Relaxed structures: Pd3Tl2Se2

In Pd3Tl2Se2, one Se atom in 8 was replaced by P, S or Te. All runs used one cell of 28 atoms, in which the atoms and the lattice relaxed.

P substituting for Se in Pd3Tl2Se2 (R-3m), 1 in 8, relaxed in r2SCAN:
{"group": "R3m", "cell": {"a": 11.654, "c": 15.029}, "sites": [["P", "3a", 0, 0, 0.2841], ["Pd", "9b", 0.0817, 0.1633, 0.1787], ["Pd", "9b", 0.1685, 0.0843, 0.827], ["Pd", "18c", 0.0837, 0.415, 0.1669], ["Se", "3a", 0, 0, 0.7092], ["Se", "9b", 0.0057, 0.5028, 0.7148], ["Se", "9b", 0.1669, 0.3339, 0.6175], ["Tl", "3a", 0, 0, 0.4835], ["Tl", "3a", 0, 0, 0], ["Tl", "9b", 0.0007, 0.5003, 0.501], ["Tl", "9b", 0.0056, 0.5028, 0.0017]]}

P substituting for Se in Pd3Tl2Se2 (R-3m), 1 in 8, relaxed in PBEsol:
{"group": "R3m", "cell": {"a": 11.483, "c": 14.722}, "sites": [["P", "3a", 0, 0, 0.2852], ["Pd", "9b", 0.082, 0.164, 0.1756], ["Pd", "9b", 0.1675, 0.0837, 0.8292], ["Pd", "18c", 0.0838, 0.4157, 0.1672], ["Se", "3a", 0, 0, 0.7072], ["Se", "9b", 0.0038, 0.5019, 0.7118], ["Se", "9b", 0.1669, 0.3338, 0.6213], ["Tl", "3a", 0, 0, 0.0005], ["Tl", "3a", 0, 0, 0.4829], ["Tl", "9b", 0.0004, 0.5002, 0.501], ["Tl", "9b", 0.0049, 0.5024, 0.0013]]}

P substituting for Se in Pd3Tl2Se2 (R-3m), 1 in 8, relaxed in HSE06:
{"group": "R3m", "cell": {"a": 11.655, "c": 14.968}, "sites": [["P", "3a", 0, 0, 0.2832], ["Pd", "9b", 0.0816, 0.1631, 0.1784], ["Pd", "9b", 0.1683, 0.0842, 0.8274], ["Pd", "18c", 0.0838, 0.4152, 0.1668], ["Se", "3a", 0, 0, 0.7105], ["Se", "9b", 0.0058, 0.5029, 0.7162], ["Se", "9b", 0.167, 0.3339, 0.6164], ["Tl", "3a", 0, 0, 0.0001], ["Tl", "3a", 0, 0, 0.4812], ["Tl", "9b", 0.0007, 0.5003, 0.5016], ["Tl", "9b", 0.0055, 0.5027, 0.0016]]}

S substituting for Se in Pd3Tl2Se2 (R-3m), 1 in 8, relaxed in r2SCAN:
{"group": "R3m", "cell": {"a": 11.707, "c": 14.95}, "sites": [["Pd", "9b", 0.0824, 0.1648, 0.1702], ["Pd", "9b", 0.1669, 0.0835, 0.8325], ["Pd", "18c", 0.0833, 0.4162, 0.1668], ["S", "3a", 0, 0, 0.2797], ["Se", "3a", 0, 0, 0.7128], ["Se", "9b", 0.0001, 0.5001, 0.2859], ["Se", "9b", 0.0035, 0.5018, 0.7153], ["Tl", "3a", 0, 0, 0.4925], ["Tl", "3a", 0, 0, 0.9997], ["Tl", "9b", 0.0008, 0.5004, 0.5005], ["Tl", "9b", 0.0009, 0.5005, 0.0004]]}

S substituting for Se in Pd3Tl2Se2 (R-3m), 1 in 8, relaxed in PBEsol:
{"group": "R3m", "cell": {"a": 11.533, "c": 14.66}, "sites": [["Pd", "9b", 0.0825, 0.165, 0.1705], ["Pd", "9b", 0.1667, 0.0834, 0.8326], ["Pd", "18c", 0.0833, 0.4163, 0.1667], ["S", "3a", 0, 0, 0.2823], ["Se", "3a", 0, 0, 0.7098], ["Se", "9b", 0.0001, 0.5, 0.2887], ["Se", "9b", 0.0041, 0.5021, 0.7125], ["Tl", "3a", 0, 0, 0.4912], ["Tl", "3a", 0, 0, 0.9999], ["Tl", "9b", 0.0003, 0.5001, 0.0005], ["Tl", "9b", 0.0008, 0.5004, 0.5008]]}

S substituting for Se in Pd3Tl2Se2 (R-3m), 1 in 8, relaxed in HSE06:
{"group": "R3m", "cell": {"a": 11.723, "c": 14.857}, "sites": [["Pd", "9b", 0.0822, 0.1644, 0.1698], ["Pd", "9b", 0.1669, 0.0834, 0.8328], ["Pd", "18c", 0.0831, 0.416, 0.1669], ["S", "3a", 0, 0, 0.2784], ["Se", "3a", 0, 0, 0.714], ["Se", "9b", 0.0001, 0.5001, 0.285], ["Se", "9b", 0.0036, 0.5018, 0.7164], ["Tl", "3a", 0, 0, 0.492], ["Tl", "3a", 0, 0, 0.9995], ["Tl", "9b", 0.0001, 0.5001, 0.0005], ["Tl", "9b", 0.001, 0.5005, 0.5005]]}

Te substituting for Se in Pd3Tl2Se2 (R-3m), 1 in 8, relaxed in r2SCAN:
{"group": "R3m", "cell": {"a": 11.689, "c": 15.287}, "sites": [["Pd", "9b", 0.0843, 0.1686, 0.1637], ["Pd", "9b", 0.1665, 0.0832, 0.8331], ["Pd", "18c", 0.0003, 0.25, 0.5], ["Se", "3a", 0, 0, 0.7161], ["Se", "9b", 0.1672, 0.3343, 0.6175], ["Se", "9b", 0.1689, 0.3378, 0.0474], ["Te", "3a", 0, 0, 0.2924], ["Tl", "3a", 0, 0, 0.0003], ["Tl", "3a", 0, 0, 0.5086], ["Tl", "9b", 0.167, 0.334, 0.8326], ["Tl", "9b", 0.1687, 0.3375, 0.3332]]}

Te substituting for Se in Pd3Tl2Se2 (R-3m), 1 in 8, relaxed in PBEsol:
{"group": "R3m", "cell": {"a": 11.516, "c": 14.94}, "sites": [["Pd", "9b", 0.0841, 0.1682, 0.1624], ["Pd", "9b", 0.1666, 0.0833, 0.8339], ["Pd", "18c", 0.0002, 0.25, 0.5002], ["Se", "3a", 0, 0, 0.7139], ["Se", "9b", 0.1668, 0.3337, 0.6209], ["Se", "9b", 0.1696, 0.3392, 0.0441], ["Te", "3a", 0, 0, 0.2952], ["Tl", "3a", 0, 0, 0.5096], ["Tl", "3a", 0, 0, 0.9997], ["Tl", "9b", 0.1671, 0.3341, 0.8324], ["Tl", "9b", 0.1684, 0.3368, 0.3331]]}

Te substituting for Se in Pd3Tl2Se2 (R-3m), 1 in 8, relaxed in HSE06:
{"group": "R3m", "cell": {"a": 11.712, "c": 15.155}, "sites": [["Pd", "9b", 0.0846, 0.1692, 0.1638], ["Pd", "9b", 0.1665, 0.0832, 0.8331], ["Pd", "18c", 0.0005, 0.2497, 0.4999], ["Se", "3a", 0, 0, 0.7173], ["Se", "9b", 0.167, 0.3339, 0.6165], ["Se", "9b", 0.1691, 0.3382, 0.0482], ["Te", "3a", 0, 0, 0.2916], ["Tl", "3a", 0, 0, 0.0006], ["Tl", "3a", 0, 0, 0.509], ["Tl", "9b", 0.1672, 0.3343, 0.8327], ["Tl", "9b", 0.1682, 0.3364, 0.333]]}
